Relaxed structures: ZrGeO4

Biaxial strain was applied to ZrGeO4 in the (001) plane. Positive strain is tensile. Indices refer to the conventional cell of the ordered crystal (Cmmm). The atoms and the rest of the lattice relaxed, so that the only stress is the imposed one.

ZrGeO4 (Cmmm), relaxed in GAM (VASP):
{"group": "Cmmm", "cell": {"a": 6.607, "b": 6.767, "c": 3.098}, "sites": [["Ge", "2a", 0, 0, 0], ["O", "4g", 0.2089, 0.5, 0], ["O", "4j", 0, 0.1834, 0.5], ["Zr", "2c", 0, 0.5, 0.5]]}

ZrGeO4 (Cmmm), relaxed in WC (GPAW):
{"group": "Cmmm", "cell": {"a": 6.539, "b": 6.674, "c": 3.054}, "sites": [["Ge", "2a", 0, 0, 0], ["O", "4g", 0.2096, 0.5, 0], ["O", "4j", 0, 0.184, 0.5], ["Zr", "2c", 0, 0.5, 0.5]]}

ZrGeO4 (Cmmm), -3% biaxial strain in the (001) plane, relaxed in r2SCAN (our DFT code):
{"group": "Cmmm", "cell": {"a": 6.327, "b": 6.477, "c": 3.132}, "sites": [["Ge", "2a", 0, 0, 0], ["O", "4g", 0.2117, 0.5, 0], ["O", "4j", 0, 0.1829, 0.5], ["Zr", "2c", 0, 0.5, 0.5]]}

ZrGeO4 (Cmmm), -3% biaxial strain in the (001) plane, relaxed in PBEsol (our DFT code):
{"group": "Cmmm", "cell": {"a": 6.342, "b": 6.477, "c": 3.127}, "sites": [["Ge", "2a", 0, 0, 0], ["O", "4g", 0.2103, 0.5, 0], ["O", "4j", 0, 0.1835, 0.5], ["Zr", "2c", 0, 0.5, 0.5]]}

ZrGeO4 (Cmmm), -3% biaxial strain in the (001) plane, relaxed in GAM (VASP):
{"group": "Cmmm", "cell": {"a": 6.408, "b": 6.566, "c": 3.165}, "sites": [["Ge", "2a", 0, 0, 0], ["O", "4g", 0.2098, 0.5, 0], ["O", "4j", 0, 0.1843, 0.5], ["Zr", "2c", 0, 0.5, 0.5]]}

ZrGeO4 (Cmmm), -3% biaxial strain in the (001) plane, relaxed in WC (GPAW):
{"group": "Cmmm", "cell": {"a": 6.343, "b": 6.474, "c": 3.124}, "sites": [["Ge", "2a", 0, 0, 0], ["O", "4g", 0.209, 0.5, 0], ["O", "4j", 0, 0.1839, 0.5], ["Zr", "2c", 0, 0.5, 0.5]]}

ZrGeO4 (Cmmm), -1.5% biaxial strain in the (001) plane, relaxed in r2SCAN (our DFT code):
{"group": "Cmmm", "cell": {"a": 6.425, "b": 6.577, "c": 3.095}, "sites": [["Ge", "2a", 0, 0, 0], ["O", "4g", 0.2121, 0.5, 0], ["O", "4j", 0, 0.183, 0.5], ["Zr", "2c", 0, 0.5, 0.5]]}

ZrGeO4 (Cmmm), -1.5% biaxial strain in the (001) plane, relaxed in PBEsol (our DFT code):
{"group": "Cmmm", "cell": {"a": 6.44, "b": 6.577, "c": 3.09}, "sites": [["Ge", "2a", 0, 0, 0], ["O", "4g", 0.2106, 0.5, 0], ["O", "4j", 0, 0.1837, 0.5], ["Zr", "2c", 0, 0.5, 0.5]]}

ZrGeO4 (Cmmm), -1.5% biaxial strain in the (001) plane, relaxed in GAM (VASP):
{"group": "Cmmm", "cell": {"a": 6.507, "b": 6.668, "c": 3.129}, "sites": [["Ge", "2a", 0, 0, 0], ["O", "4g", 0.2095, 0.5, 0], ["O", "4j", 0, 0.184, 0.5], ["Zr", "2c", 0, 0.5, 0.5]]}

ZrGeO4 (Cmmm), -1.5% biaxial strain in the (001) plane, relaxed in WC (GPAW):
{"group": "Cmmm", "cell": {"a": 6.441, "b": 6.574, "c": 3.087}, "sites": [["Ge", "2a", 0, 0, 0], ["O", "4g", 0.2095, 0.5, 0], ["O", "4j", 0, 0.1841, 0.5], ["Zr", "2c", 0, 0.5, 0.5]]}

ZrGeO4 (Cmmm), +1.5% biaxial strain in the (001) plane, relaxed in r2SCAN (our DFT code):
{"group": "Cmmm", "cell": {"a": 6.621, "b": 6.778, "c": 3.033}, "sites": [["Ge", "2a", 0, 0, 0], ["O", "4g", 0.2115, 0.5, 0], ["O", "4j", 0, 0.182, 0.5], ["Zr", "2c", 0, 0.5, 0.5]]}

ZrGeO4 (Cmmm), +1.5% biaxial strain in the (001) plane, relaxed in GAM (VASP):
{"group": "Cmmm", "cell": {"a": 6.706, "b": 6.871, "c": 3.071}, "sites": [["Ge", "2a", 0, 0, 0], ["O", "4g", 0.2077, 0.5, 0], ["O", "4j", 0, 0.1823, 0.5], ["Zr", "2c", 0, 0.5, 0.5]]}

ZrGeO4 (Cmmm), +1.5% biaxial strain in the (001) plane, relaxed in WC (GPAW):
{"group": "Cmmm", "cell": {"a": 6.637, "b": 6.774, "c": 3.026}, "sites": [["Ge", "2a", 0, 0, 0], ["O", "4g", 0.2092, 0.5, 0], ["O", "4j", 0, 0.1834, 0.5], ["Zr", "2c", 0, 0.5, 0.5]]}

ZrGeO4 (Cmmm), +3% biaxial strain in the (001) plane, relaxed in r2SCAN (our DFT code):
{"group": "Cmmm", "cell": {"a": 6.719, "b": 6.878, "c": 3.008}, "sites": [["Ge", "2a", 0, 0, 0], ["O", "4g", 0.2105, 0.5, 0], ["O", "4j", 0, 0.1808, 0.5], ["Zr", "2c", 0, 0.5, 0.5]]}

ZrGeO4 (Cmmm), +3% biaxial strain in the (001) plane, relaxed in PBEsol (our DFT code):
{"group": "Cmmm", "cell": {"a": 6.734, "b": 6.877, "c": 3.004}, "sites": [["Ge", "2a", 0, 0, 0], ["O", "4g", 0.209, 0.5, 0], ["O", "4j", 0, 0.1819, 0.5], ["Zr", "2c", 0, 0.5, 0.5]]}

ZrGeO4 (Cmmm), +3% biaxial strain in the (001) plane, relaxed in GAM (VASP):
{"group": "Cmmm", "cell": {"a": 6.805, "b": 6.973, "c": 3.048}, "sites": [["Ge", "2a", 0, 0, 0], ["O", "4g", 0.2062, 0.5, 0], ["O", "4j", 0, 0.1809, 0.5], ["Zr", "2c", 0, 0.5, 0.5]]}

ZrGeO4 (Cmmm), +3% biaxial strain in the (001) plane, relaxed in WC (GPAW):
{"group": "Cmmm", "cell": {"a": 6.735, "b": 6.874, "c": 3.002}, "sites": [["Ge", "2a", 0, 0, 0], ["O", "4g", 0.2084, 0.5, 0], ["O", "4j", 0, 0.1824, 0.5], ["Zr", "2c", 0, 0.5, 0.5]]}

ZrGeO4 (Cmmm), +3% biaxial strain in the (001) plane, other dimensions held, relaxed in r2SCAN (our DFT code):
{"group": "Cmmm", "cell": {"a": 6.719, "b": 6.878, "c": 3.062}, "sites": [["Ge", "2a", 0, 0, 0], ["O", "4g", 0.2095, 0.5, 0], ["O", "4j", 0, 0.1807, 0.5], ["Zr", "2c", 0, 0.5, 0.5]]}

ZrGeO4 (Cmmm), +3% biaxial strain in the (001) plane, other dimensions held, relaxed in PBEsol (our DFT code):
{"group": "Cmmm", "cell": {"a": 6.734, "b": 6.877, "c": 3.057}, "sites": [["Ge", "2a", 0, 0, 0], ["O", "4g", 0.2078, 0.5, 0], ["O", "4j", 0, 0.1817, 0.5], ["Zr", "2c", 0, 0.5, 0.5]]}

ZrGeO4 (Cmmm), +3% biaxial strain in the (001) plane, other dimensions held, relaxed in GAM (VASP):
{"group": "Cmmm", "cell": {"a": 6.805, "b": 6.973, "c": 3.098}, "sites": [["Ge", "2a", 0, 0, 0], ["O", "4g", 0.2053, 0.5, 0], ["O", "4j", 0, 0.181, 0.5], ["Zr", "2c", 0, 0.5, 0.5]]}

ZrGeO4 (Cmmm), +3% biaxial strain in the (001) plane, other dimensions held, relaxed in WC (GPAW):
{"group": "Cmmm", "cell": {"a": 6.735, "b": 6.874, "c": 3.054}, "sites": [["Ge", "2a", 0, 0, 0], ["O", "4g", 0.2072, 0.5, 0], ["O", "4j", 0, 0.1822, 0.5], ["Zr", "2c", 0, 0.5, 0.5]]}
